Relaxed structures: NbV5

Biaxial strain was applied to NbV5 in the (001) plane. Positive strain is tensile. The atoms and the rest of the lattice relaxed, so that the only stress is the imposed one.

NbV5 (Cmmm), relaxed in HSE06:
{"group": "Cmmm", "cell": {"a": 4.264, "b": 13.019, "c": 3.011}, "sites": [["Nb", "2a", 0, 0, 0], ["V", "2c", 0, 0.5, 0.5], ["V", "4i", 0, 0.3268, 0], ["V", "4j", 0, 0.1771, 0.5]]}

NbV5 (Cmmm), -0.5% biaxial strain in the (001) plane, relaxed in r2SCAN:
{"group": "Cmmm", "cell": {"a": 4.273, "b": 12.923, "c": 3.05}, "sites": [["Nb", "2a", 0, 0, 0], ["V", "2c", 0, 0.5, 0.5], ["V", "4i", 0, 0.3282, 0], ["V", "4j", 0, 0.1743, 0.5]]}

NbV5 (Cmmm), -0.5% biaxial strain in the (001) plane, relaxed in PBEsol:
{"group": "Cmmm", "cell": {"a": 4.245, "b": 12.772, "c": 3.03}, "sites": [["Nb", "2a", 0, 0, 0], ["V", "2c", 0, 0.5, 0.5], ["V", "4i", 0, 0.3286, 0], ["V", "4j", 0, 0.1737, 0.5]]}

NbV5 (Cmmm), -0.5% biaxial strain in the (001) plane, relaxed in HSE06:
{"group": "Cmmm", "cell": {"a": 4.243, "b": 12.952, "c": 3.027}, "sites": [["Nb", "2a", 0, 0, 0], ["V", "2c", 0, 0.5, 0.5], ["V", "4i", 0, 0.327, 0], ["V", "4j", 0, 0.1767, 0.5]]}

NbV5 (Cmmm), -1% biaxial strain in the (001) plane, relaxed in r2SCAN:
{"group": "Cmmm", "cell": {"a": 4.251, "b": 12.858, "c": 3.067}, "sites": [["Nb", "2a", 0, 0, 0], ["V", "2c", 0, 0.5, 0.5], ["V", "4i", 0, 0.3283, 0], ["V", "4j", 0, 0.174, 0.5]]}

NbV5 (Cmmm), -1% biaxial strain in the (001) plane, relaxed in PBEsol:
{"group": "Cmmm", "cell": {"a": 4.223, "b": 12.708, "c": 3.045}, "sites": [["Nb", "2a", 0, 0, 0], ["V", "2c", 0, 0.5, 0.5], ["V", "4i", 0, 0.3286, 0], ["V", "4j", 0, 0.1734, 0.5]]}

NbV5 (Cmmm), -1% biaxial strain in the (001) plane, relaxed in HSE06:
{"group": "Cmmm", "cell": {"a": 4.222, "b": 12.887, "c": 3.043}, "sites": [["Nb", "2a", 0, 0, 0], ["V", "2c", 0, 0.5, 0.5], ["V", "4i", 0, 0.3271, 0], ["V", "4j", 0, 0.1762, 0.5]]}

NbV5 (Cmmm), -1.5% biaxial strain in the (001) plane, relaxed in r2SCAN:
{"group": "Cmmm", "cell": {"a": 4.23, "b": 12.793, "c": 3.084}, "sites": [["Nb", "2a", 0, 0, 0], ["V", "2c", 0, 0.5, 0.5], ["V", "4i", 0, 0.3284, 0], ["V", "4j", 0, 0.1737, 0.5]]}

NbV5 (Cmmm), -1.5% biaxial strain in the (001) plane, relaxed in PBEsol:
{"group": "Cmmm", "cell": {"a": 4.202, "b": 12.644, "c": 3.061}, "sites": [["Nb", "2a", 0, 0, 0], ["V", "2c", 0, 0.5, 0.5], ["V", "4i", 0, 0.3287, 0], ["V", "4j", 0, 0.1732, 0.5]]}

NbV5 (Cmmm), -1.5% biaxial strain in the (001) plane, relaxed in HSE06:
{"group": "Cmmm", "cell": {"a": 4.201, "b": 12.822, "c": 3.06}, "sites": [["Nb", "2a", 0, 0, 0], ["V", "2c", 0, 0.5, 0.5], ["V", "4i", 0, 0.3271, 0], ["V", "4j", 0, 0.1758, 0.5]]}

NbV5 (Cmmm), -1.5% biaxial strain in the (001) plane, other dimensions held, relaxed in r2SCAN:
{"group": "Cmmm", "cell": {"a": 4.23, "b": 12.793, "c": 3.034}, "sites": [["Nb", "2a", 0, 0, 0], ["V", "2c", 0, 0.5, 0.5], ["V", "4i", 0, 0.3285, 0], ["V", "4j", 0, 0.1739, 0.5]]}

NbV5 (Cmmm), -1.5% biaxial strain in the (001) plane, other dimensions held, relaxed in PBEsol:
{"group": "Cmmm", "cell": {"a": 4.202, "b": 12.644, "c": 3.015}, "sites": [["Nb", "2a", 0, 0, 0], ["V", "2c", 0, 0.5, 0.5], ["V", "4i", 0, 0.3288, 0], ["V", "4j", 0, 0.1733, 0.5]]}

NbV5 (Cmmm), -1.5% biaxial strain in the (001) plane, other dimensions held, relaxed in HSE06:
{"group": "Cmmm", "cell": {"a": 4.201, "b": 12.822, "c": 3.011}, "sites": [["Nb", "2a", 0, 0, 0], ["V", "2c", 0, 0.5, 0.5], ["V", "4i", 0, 0.3274, 0], ["V", "4j", 0, 0.1757, 0.5]]}
